Relaxed structures: Cd4HgTe5

In Cd4HgTe5, one Cd atom in 12 (site 4 of 4) was replaced by Mg, Ga or Sb. All runs used one cell of 30 atoms, in which the atoms and the lattice relaxed.

Cd4HgTe5 (Cm), relaxed in PBE (VASP):
{"group": "Cm", "cell": {"a": 8.118, "b": 4.687, "c": 19.3, "beta": 98.09}, "sites": [["Cd", "2a", 0.1001, 0.5, 0.7995], ["Cd", "2a", 0.1995, 0, 0.5998], ["Cd", "2a", 0.3004, 0.5, 0.4001], ["Cd", "2a", 0.3999, 0, 0.2002], ["Hg", "2a", 0, 0, 0.0002], ["Te", "2a", 0.05, 0, 0.1507], ["Te", "2a", 0.1497, 0.5, 0.9494], ["Te", "2a", 0.2502, 0, 0.7498], ["Te", "2a", 0.3496, 0.5, 0.5501], ["Te", "2a", 0.4504, 0, 0.3503]]}

Cd4HgTe5 (Cm), relaxed in r2SCAN+rVV10 (VASP):
{"group": "Cm", "cell": {"a": 8.003, "b": 4.62, "c": 19.022, "beta": 98.09}, "sites": [["Cd", "2a", 0.1001, 0.5, 0.7998], ["Cd", "2a", 0.2001, 0, 0.6], ["Cd", "2a", 0.2999, 0.5, 0.4], ["Cd", "2a", 0.4, 0, 0.1997], ["Hg", "2a", 0.4999, 0.5, 0.0001], ["Te", "2a", 0.0501, 0, 0.1504], ["Te", "2a", 0.1498, 0.5, 0.9497], ["Te", "2a", 0.2501, 0, 0.7501], ["Te", "2a", 0.3501, 0.5, 0.5501], ["Te", "2a", 0.4499, 0, 0.35]]}

Mg substituting for Cd (site 4 of 4) in Cd4HgTe5 (Cm), 1 in 12, relaxed in PBE (VASP):
30
Lattice="-7.0233 -4.0549 -0.0024 7.0234 -4.055 0.0012 2.346 1.3545 19.0831" pbc="T T T"
Te -2.339 -4.056 2.865
Te 2.345 -4.053 2.866
Te 7.024 -4.052 2.868
Cd 0.004 -5.405 3.817
Cd -2.339 -1.352 3.814
Cd 2.341 -1.35 3.815
Te 0 -5.407 6.686
Te -2.342 -1.353 6.682
Te 2.34 -1.352 6.684
Cd -4.683 -2.705 7.638
Cd -0.001 -2.703 7.639
Cd 4.68 -2.705 7.638
Te -4.674 -2.703 10.504
Te 0.005 -2.696 10.505
Te 4.684 -2.702 10.504
Cd -2.333 -4.054 11.459
Cd 2.344 -4.053 11.46
Cd 7.028 -4.048 11.462
Te -2.309 -4.071 14.327
Te 2.313 -4.071 14.327
Te 7.025 -4.019 14.329
Cd -2.34 -1.351 15.249
Cd 2.342 -1.351 15.25
Mg 0.002 -5.405 15.251
Te 0.006 -5.403 18.074
Te -2.335 -1.348 18.112
Te 2.347 -1.348 18.114
Hg 2.34 -6.75 19.075
Hg 0.007 -2.708 19.075
Hg 4.696 -2.696 19.075

Ga substituting for Cd (site 4 of 4) in Cd4HgTe5 (Cm), 1 in 12, relaxed in PBE (VASP):
30
Lattice="-7.042 -4.0657 0.0006 7.0411 -4.0642 -0.0003 2.3461 1.3545 19.0507" pbc="T T T"
Te -2.347 -4.074 2.854
Te 2.355 -4.06 2.86
Te 7.034 -4.06 2.853
Cd 0.005 -5.417 3.804
Cd -2.345 -1.362 3.801
Cd 2.342 -1.349 3.801
Te -0.003 -5.421 6.68
Te -2.354 -1.361 6.677
Te 2.339 -1.357 6.676
Cd -4.699 -2.716 7.624
Cd -0.007 -2.711 7.624
Cd 4.688 -2.713 7.614
Te -4.683 -2.714 10.501
Te 0.002 -2.698 10.501
Te 4.691 -2.711 10.493
Cd -2.332 -4.072 11.435
Cd 2.341 -4.068 11.43
Cd 7.044 -4.047 11.434
Te -2.306 -4.091 14.321
Te 2.302 -4.09 14.319
Te 7.039 -4.015 14.321
Ga -0.001 -5.42 15.218
Cd 4.692 -5.419 15.261
Cd 2.346 -1.357 15.261
Te -0.006 -5.423 17.995
Te -2.346 -1.357 18.103
Te 2.346 -1.352 18.103
Hg 2.339 -6.767 19.019
Hg 0.003 -2.721 19.019
Hg 4.696 -2.708 19.027

Sb substituting for Cd (site 4 of 4) in Cd4HgTe5 (Cm), 1 in 12, spin-polarized, relaxed in PBE (VASP):
30
Lattice="-7.1124 -4.1063 -0.0881 7.0787 -4.048 0.044 2.5503 1.4724 19.2622" pbc="T T T"
Hg -6.924 -4.117 0.02
Hg -2.297 -3.918 0.065
Te -2.322 -4.037 2.926
Te 2.415 -4.029 2.851
Te 0.073 0.027 2.971
Cd 0.068 -5.384 3.814
Cd 4.749 -5.359 3.888
Cd 2.43 -1.343 3.888
Te 0.009 -5.418 6.688
Te 4.746 -5.39 6.759
Te 2.402 -1.33 6.759
Cd 2.368 -6.753 7.642
Cd 0.033 -2.708 7.642
Cd 4.758 -2.676 7.713
Te 2.331 -6.768 10.518
Te 0.001 -2.732 10.518
Te 4.733 -2.691 10.584
Cd -2.394 -4.063 11.412
Cd 2.358 -4.062 11.474
Cd 0.015 -0.023 11.456
Te -2.374 -4.074 14.275
Te 0.015 0 14.319
Te 2.61 -3.916 14.405
Cd -2.221 -1.443 15.327
Cd 2.371 -1.182 15.371
Sb 0.292 -5.255 15.567
Te -2.113 -1.247 18.203
Te 2.594 -1.187 18.247
Te 0.308 -5.245 18.491
Hg 4.939 -2.572 19.185

Sb substituting for Cd (site 4 of 4) in Cd4HgTe5 (Cm), 1 in 12, spin-polarized, relaxed in r2SCAN+rVV10 (VASP):
30
Lattice="-6.9572 -4.0168 -0.148 6.9494 -4.0032 0.074 2.618 1.5115 19.0794" pbc="T T T"
Hg -6.597 -4.03 -0.009
Hg -2.153 -3.694 0.065
Te 2.423 -3.944 2.782
Te -2.21 -3.902 2.872
Te 0.151 0.041 2.946
Cd 0.12 -5.274 3.732
Cd 4.703 -5.227 3.861
Cd 2.452 -1.329 3.861
Te 0.039 -5.321 6.57
Te 4.71 -5.285 6.689
Te 2.406 -1.294 6.689
Cd 2.361 -6.62 7.521
Cd 0.075 -2.661 7.521
Cd 4.683 -2.64 7.7
Te 2.3 -6.641 10.353
Te 0.027 -2.703 10.353
Te 4.617 -2.678 10.527
Cd -2.353 -3.977 11.204
Cd 0.015 -0.045 11.278
Cd 2.278 -4.029 11.441
Te -2.233 -3.969 14.013
Te 7.031 -3.948 14.161
Te 2.515 -3.892 14.344
Cd -2.1 -1.395 15.094
Cd 2.377 -1.116 15.168
Sb 0.288 -5.177 15.622
Te -1.84 -1.079 17.937
Te 2.781 -1.05 18.011
Te 0.612 -4.99 18.479
Hg 5.11 -2.394 18.958
